Relaxed structures: NbGaBi

In NbGaBi, every Ga atom was replaced by Al, In or Sn. Each began in the structure of NbGaBi, and the atoms and the lattice relaxed within its symmetry.

NbAlBi (Cc), held on the lattice of NbGaBi, relaxed in PBE (VASP):
{"group": "Cc", "cell": {"a": 5.648, "b": 9.866, "c": 9.854, "beta": 105.16}, "sites": [["Al", "4a", 0.0262, 0.1252, 0.8235], ["Al", "4a", 0.1419, 0.4593, 0.0076], ["Bi", "4a", 0.1304, 0.2048, 0.5017], ["Bi", "4a", 0.2034, 0.1287, 0.1546], ["Nb", "4a", 0.0028, 0.3822, 0.2523], ["Nb", "4a", 0.2453, 0.3793, 0.7602]]}
